Crystal record: Sc4RhCo3 (P4/mmm)

This crystal was built from Sc4RuCo3 (P4/mmm) by replacing Ru by Rh.

VASP relaxed the cell in PBEsol, with PBE PAW potentials (Sc_sv, Co, Rh_pv), a 450 eV cutoff, Gaussian smearing of 0.1 eV. A copy was also relaxed with the machine-learned potential SevenNet-l3i5.

Computing times, on virtual CPUs of a shared Intel Xeon server
Method | k-points | One run
PBEsol (VASP) | 11×11×3 | not given
r2SCAN (Quantum ESPRESSO) | 11×11×3 | 6.2 min on 8 CPUs
RPA@r2SCAN (VASP) | n/a | not given
SevenNet-l3i5 | n/a | under 1 s on 1 CPU
One run is the wall time to compute the 8-atom cell from scratch, at fixed geometry with those k-points, plus any analysis of its bands, orbitals and charges, which differs between methods. The RPA's time for a cell covers about twenty starts of its program, on the primitive cell and several k-meshes, which count as one run.

In a related crystal, the density of states at E_F still moved on a denser k-mesh. The properties listed below are for a state with no moment on Co. The density of states is a broadened average over interpolated bands, and can be 20% or more from the value at the Fermi level itself. A review of the runs doubts the density of states, as the average over energy may be far from the value at the Fermi level itself, and can even change the other way. A review of the runs doubts the density of states from PBEsol (VASP) and r2SCAN (Quantum ESPRESSO), as the k-mesh, or the interpolation on it, may be too coarse.

The crystal is tetragonal (P4/mmm). Its primitive cell in JSON:
{"lattice_angstrom": [[3.108, 0.0, 0.0], [0.0, 3.108, 0.0], [0.0, 0.0, 12.3815]], "species": ["Sc", "Sc", "Sc", "Sc", "Co", "Co", "Co", "Rh"], "fractional": [[0.0, 0.0, 0.1229], [0.0, 0.0, 0.8771], [0.0, 0.0, 0.369], [0.0, 0.0, 0.631], [0.5, 0.5, 0.0], [0.5, 0.5, 0.2465], [0.5, 0.5, 0.7535], [0.5, 0.5, 0.5]]}

At 0 K, SevenNet-l3i5 finds no imaginary vibration in a supercell of 32 atoms. The RPA's numerical error is about 5 meV per atom in a crystal with a clear gap and 15 in one without, or at times three times that, so it doesn't resolve smaller differences. Its formation energies count from magnetic elements whose own energies can be 0.1 to 0.2 eV per atom off. In RPA@r2SCAN (VASP), at the PBEsol geometry and so with some strain energy, this crystal's formation energy from the elements is −0.479 eV/atom.

Method | Formation energy (eV/atom) | Volume per atom (Å³) | Bulk modulus (GPa) | Density of states at E_F (states/eV per atom)
PBEsol | −0.518 | 14.95 | n/a | 0.48
SevenNet-l3i5 | −0.556 | 15.73 | 136 | n/a

It has no band gap in PBEsol.